Computed properties of ZrTaMo4 (Cmmm)

This crystal was modelled from TiTaMo4 (Cmmm) by replacing Ti by Zr.

How was it computed?
Structure relaxed by r2SCAN in the program VASP. Also run on that structure: the hybrid HSE06 (VASP) and RPA@r2SCAN (VASP). Relaxed separately: PBEsol (VASP).

Computing times, on virtual CPUs of a shared Intel Xeon server
Method | k-points | One run
r2SCAN (VASP) | 10×10×9 | not given
r2SCAN (GPAW) | 10×10×9 | 4.5 min on 8 CPUs
PBEsol (VASP) | 10×10×9 | not given
rMS-RPBEl (VASP) | 10×10×9 | not given
SCAN (GPAW) | 10×10×9 | 7.5 min on 4 CPUs
HSE06 (VASP) | 8×8×8 | not given
RPA@r2SCAN (VASP) | n/a | not given
One run is the wall time to compute the 6-atom cell from scratch, at fixed geometry with those k-points, plus any analysis of its bands, orbitals and charges, which differs between methods. HSE06 (VASP) takes its exact exchange from every second k-point along each axis. The RPA's time for a cell covers about twenty starts of its program, on the primitive cell and several k-meshes, which count as one run.

The RPA's numerical error is about 5 meV per atom in a crystal with a clear gap and 15 in one without, or at times three times that, so it doesn't resolve smaller differences. HSE06 tends to make a metal's bands too wide and its moments too large, so a GGA is often nearer to measurement. The density of states is a broadened average over interpolated bands, and can be 20% or more from the value at the Fermi level itself.

Where are the atoms?
The crystal is orthorhombic (Cmmm). Its primitive cell in POSCAR format:
ZrTaMo4
1.0
2.2698 -4.9293 0
2.2698 4.9293 0
0 0 4.5375
Zr Mo Ta
1 4 1
Direct
0 0 0
0.6754 0.3246 0
0.3246 0.6754 0
0.8251 0.1749 0.5
0.1749 0.8251 0.5
0.5 0.5 0.5

What does the calculation predict?
Property | Method and value
Formation energy (eV/atom) | r2SCAN gives −0.105, PBEsol gives −0.109, RPA@r2SCAN gives −0.108
Volume per atom (Å³) | r2SCAN gives 16.92, PBEsol gives 16.50
Density of states at E_F (states/eV per atom) | r2SCAN gives 0.51, HSE06 gives 0.43, PBEsol gives 0.54

It has no band gap in r2SCAN. It has none in HSE06 either.

What is known of its stability?
At 0 K, the machine-learned potential PET-OMat-S finds no imaginary vibration in a supercell of 48 atoms.